Relaxed structures: CdZnSeTe

In CdZnSeTe, every Zn atom was replaced by Be, Sn, Hg or Pb. Each began in the structure of CdZnSeTe, and the atoms and the lattice relaxed within its symmetry.

CdZnSeTe (P3m1), relaxed in PBE (our DFT code):
{"group": "P3m1", "cell": {"a": 4.349, "c": 7.248}, "sites": [["Cd", "1c", "2/3", "1/3", 0.0219], ["Se", "1c", "2/3", "1/3", 0.3897], ["Te", "1a", 0, 0, 0.8542], ["Zn", "1a", 0, 0, 0.4859]]}

CdZnSeTe (P3m1), relaxed in r2SCAN (our DFT code):
{"group": "P3m1", "cell": {"a": 4.297, "c": 7.187}, "sites": [["Cd", "1c", "2/3", "1/3", 0.0229], ["Se", "1c", "2/3", "1/3", 0.3901], ["Te", "1a", 0, 0, 0.853], ["Zn", "1a", 0, 0, 0.4858]]}

CdZnSeTe (P3m1), relaxed in LDA (CP2K):
{"group": "P3m1", "cell": {"a": 4.229, "c": 7.083}, "sites": [["Cd", "1c", "2/3", "1/3", 0.024], ["Se", "1c", "2/3", "1/3", 0.391], ["Te", "1a", 0, 0, 0.8524], ["Zn", "1a", 0, 0, 0.4843]]}

CdZnSeTe (P3m1), relaxed in RPBE (SIESTA):
{"group": "P3m1", "cell": {"a": 4.466, "c": 7.384}, "sites": [["Cd", "1c", "2/3", "1/3", 0.0194], ["Se", "1c", "2/3", "1/3", 0.3889], ["Te", "1a", 0, 0, 0.8579], ["Zn", "1a", 0, 0, 0.4856]]}

CdBeSeTe (P3m1), relaxed in PBE (our DFT code):
{"group": "P3m1", "cell": {"a": 4.125, "c": 7.08}, "sites": [["Be", "1a", 0, 0, 0.4891], ["Cd", "1c", "2/3", "1/3", 0.0295], ["Se", "1c", "2/3", "1/3", 0.4019], ["Te", "1a", 0, 0, 0.8312]]}

CdBeSeTe (P3m1), relaxed in r2SCAN (our DFT code):
{"group": "P3m1", "cell": {"a": 4.103, "c": 7.041}, "sites": [["Be", "1a", 0, 0, 0.4892], ["Cd", "1c", "2/3", "1/3", 0.0295], ["Se", "1c", "2/3", "1/3", 0.4006], ["Te", "1a", 0, 0, 0.8324]]}

CdSnSeTe (P3m1), relaxed in PBE (our DFT code):
{"group": "P3m1", "cell": {"a": 4.959, "c": 6.56}, "sites": [["Cd", "1c", "2/3", "1/3", 0.0048], ["Se", "1c", "2/3", "1/3", 0.4186], ["Sn", "1a", 0, 0, 0.4303], ["Te", "1a", 0, 0, 0.898]]}

CdSnSeTe (P3m1), relaxed in r2SCAN (our DFT code):
{"group": "P3m1", "cell": {"a": 4.917, "c": 6.493}, "sites": [["Cd", "1c", "2/3", "1/3", 0.0045], ["Se", "1c", "2/3", "1/3", 0.4195], ["Sn", "1a", 0, 0, 0.4309], ["Te", "1a", 0, 0, 0.8969]]}

CdHgSeTe (P3m1), relaxed in PBE (our DFT code):
{"group": "P3m1", "cell": {"a": 4.555, "c": 7.441}, "sites": [["Cd", "1c", "2/3", "1/3", 0.0145], ["Hg", "1a", 0, 0, 0.4881], ["Se", "1c", "2/3", "1/3", 0.3751], ["Te", "1a", 0, 0, 0.874]]}

CdPbSeTe (P3m1), relaxed in PBE (our DFT code):
{"group": "P3m1", "cell": {"a": 4.736, "c": 7.975}, "sites": [["Cd", "1c", "2/3", "1/3", 0.013], ["Pb", "1a", 0, 0, 0.4868], ["Se", "1c", "2/3", "1/3", 0.3522], ["Te", "1a", 0, 0, 0.8997]]}

CdPbSeTe (P3m1), relaxed in r2SCAN (our DFT code):
{"group": "P3m1", "cell": {"a": 4.673, "c": 7.982}, "sites": [["Cd", "1c", "2/3", "1/3", 0.0136], ["Pb", "1a", 0, 0, 0.4881], ["Se", "1c", "2/3", "1/3", 0.3496], ["Te", "1a", 0, 0, 0.9004]]}

CdPbSeTe (P3m1), relaxed in RPBE (SIESTA):
{"group": "P3m1", "cell": {"a": 4.845, "c": 8.091}, "sites": [["Cd", "1c", "2/3", "1/3", 0.0129], ["Pb", "1a", 0, 0, 0.4859], ["Se", "1c", "2/3", "1/3", 0.355], ["Te", "1a", 0, 0, 0.8979]]}

CdSnSeTe (P3m1), held on the lattice of CdZnSeTe, relaxed in PBE (our DFT code):
{"group": "P3m1", "cell": {"a": 4.349, "c": 7.25}, "sites": [["Cd", "1c", "2/3", "1/3", 0.0162], ["Se", "1c", "2/3", "1/3", 0.3644], ["Sn", "1a", 0, 0, 0.4847], ["Te", "1a", 0, 0, 0.8865]]}

CdSnSeTe (P3m1), held on the lattice of CdZnSeTe, relaxed in r2SCAN (our DFT code):
{"group": "P3m1", "cell": {"a": 4.297, "c": 7.186}, "sites": [["Cd", "1c", "2/3", "1/3", 0.0169], ["Se", "1c", "2/3", "1/3", 0.3644], ["Sn", "1a", 0, 0, 0.4846], ["Te", "1a", 0, 0, 0.8858]]}
